Crystal record: SrLaBiS (R3m)

This crystal was modelled from SrLaAsS (R3m) by replacing As by Bi.

We optimised the atoms and lattice with plane-wave HSE06 in our DFT code, keeping the symmetry. We then ran the hybrid HISS+SOC (our DFT code) on the result. For comparison we relaxed it with r2SCAN (our DFT code) and r2SCAN+SOC (our DFT code).

Computing times, on virtual CPUs of a shared AMD EPYC server
Method | k-points | One run
HSE06 (our DFT code) | 9×9×9 | 60 s on 8 CPUs
HSE06 (VASP) | 4×4×4 | not given
r2SCAN (our DFT code) | 9×9×9 | 74 s on 1 CPU
r2SCAN+SOC (our DFT code) | 9×9×9 | 2.4 min on 1 CPU
TM (VASP) | 9×9×9 | not given
HISS+SOC (our DFT code) | 5×5×5 | 3.5 min on 4 CPUs
One run is the wall time to compute the 4-atom cell from scratch, at fixed geometry with those k-points, plus any analysis of its bands, orbitals and charges, which differs between methods. Semilocal runs correct the energies, forces and stresses of HSE06 (VASP) for a coarse k-mesh, and a single run's time leaves them out.

The formation energy's elemental references include the S8 molecule. HISS is a doubly range-separated hybrid on PBE, with exact exchange only at middle range.

{"space_group": "R3m (No. 160, hexagonal axes)", "abc_angstrom": [4.517, 4.517, 22.013], "angles": [90, 90, 120], "sites": [["S", "3a", 0, 0, 0.2462], ["Bi", "3a", 0, 0, 0.754], ["Sr", "3a", 0, 0, 0.995], ["La", "3a", 0, 0, 0.506]]}

Property | HSE06 | r2SCAN | r2SCAN+SOC | HISS+SOC
Band gap (eV) | 0.39 | 0.30 | 0.00 | 0.00
Formation energy (eV/atom) | −1.692 | −1.775 | −1.768 | n/a
Volume per atom (Å³) | 32.41 | 32.63 | 32.49 | n/a
Harmonic-mean electron mass (m_e) | n/a | 0.302 | n/a | n/a
Harmonic-mean hole mass (m_e) | n/a | 0.39 | n/a | n/a

In HSE06 the gap is indirect; the valence edge is mainly Bi p; the conduction edge is mainly La d and Sr d.

At 0 K, PBEsol in the program VASP finds no imaginary vibration at the zone centre.